Computed properties of Ta2W2Mo (R3m)

The starting structure is that of W (Im-3m), with 2/5 of the W replaced by Ta and 1/5 of the W replaced by Mo in one ordered arrangement.

Method
The geometry is from PBEsol (Quantum ESPRESSO, 50 Ry cutoff) under symmetry constraints. Values from the machine-learned potential PET-OMat-S and LAK (VASP) follow a separate relaxation.

Computing times, on virtual CPUs of a shared server
Method | k-points | One run
PBEsol (Quantum ESPRESSO) | 11×11×11 | 1.7 min on 8 CPUs
LAK (VASP) | 11×11×11 | not given
PET-OMat-S | n/a | under 1 s on 1 CPU
One run is the wall time to compute the 5-atom cell from scratch, at fixed geometry with those k-points, plus any analysis of its bands, orbitals and charges, which differs between methods.

The density of states is a broadened average over interpolated bands, and can be 20% or more from the value at the Fermi level itself.

Properties
Formation energy (eV/atom): PBEsol gives −0.105, PET-OMat-S gives −0.097
Volume per atom (Å³): PBEsol gives 16.21, PET-OMat-S gives 16.78, LAK gives 17.23
Bulk modulus (GPa): PET-OMat-S gives 243
Density of states at E_F (states/eV per atom): PBEsol gives 0.48, LAK gives 0.57

It has no band gap in PBEsol, and the states at the Fermi level are mainly Ta d and W d.

Stability
At 0 K, PET-OMat-S finds no imaginary vibration in a supercell of 40 atoms.

Structure
Trigonal, R3m (No. 160, hexagonal axes), with a = 4.512 Å, c = 13.788 Å
Mo 3a (0, 0, 0.3995)
Ta 3a (0, 0, 0.0020), 3a (0, 0, 0.5976)
W 3a (0, 0, 0.7999), 3a (0, 0, 0.2010)